Relaxed structures: Hf3N4

In Hf3N4, every Hf atom was replaced by Zr or Sn. Each began in the structure of Hf3N4, and the atoms and the lattice relaxed within its symmetry.

Hf3N4 (Fd-3m), relaxed in r2SCAN (our DFT code):
{"group": "Fd-3m", "origin": 2, "cell": {"a": 9.042}, "sites": [["Hf", "8a", 0.125, 0.125, 0.125], ["Hf", "16d", 0, 0, 0.5], ["N", "32e", 0.0077, 0.0077, 0.7423]]}

Hf3N4 (Fd-3m), relaxed in optB88-vdW (VASP):
{"group": "Fd-3m", "origin": 2, "cell": {"a": 9.056}, "sites": [["Hf", "8a", 0.125, 0.125, 0.125], ["Hf", "16d", 0, 0, 0.5], ["N", "32e", 0.0078, 0.0078, 0.7422]]}

Hf3N4 (Fd-3m), relaxed in TM (VASP):
{"group": "Fd-3m", "origin": 2, "cell": {"a": 9.01}, "sites": [["Hf", "8a", 0.125, 0.125, 0.125], ["Hf", "16d", 0, 0, 0.5], ["N", "32e", 0.0077, 0.0077, 0.7423]]}

Zr3N4 (Fd-3m), relaxed in r2SCAN (our DFT code):
{"group": "Fd-3m", "origin": 2, "cell": {"a": 9.138}, "sites": [["N", "32e", 0.0079, 0.0079, 0.7421], ["Zr", "8a", 0.125, 0.125, 0.125], ["Zr", "16d", 0, 0, 0.5]]}

Sn3N4 (Fd-3m), relaxed in optB88-vdW (VASP):
{"group": "Fd-3m", "origin": 2, "cell": {"a": 9.139}, "sites": [["N", "32e", 0.0092, 0.0092, 0.7408], ["Sn", "8a", 0.125, 0.125, 0.125], ["Sn", "16d", 0, 0, 0.5]]}

Sn3N4 (Fd-3m), relaxed in TM (VASP):
{"group": "Fd-3m", "origin": 2, "cell": {"a": 9.05}, "sites": [["N", "32e", 0.0089, 0.0089, 0.7411], ["Sn", "8a", 0.125, 0.125, 0.125], ["Sn", "16d", 0, 0, 0.5]]}
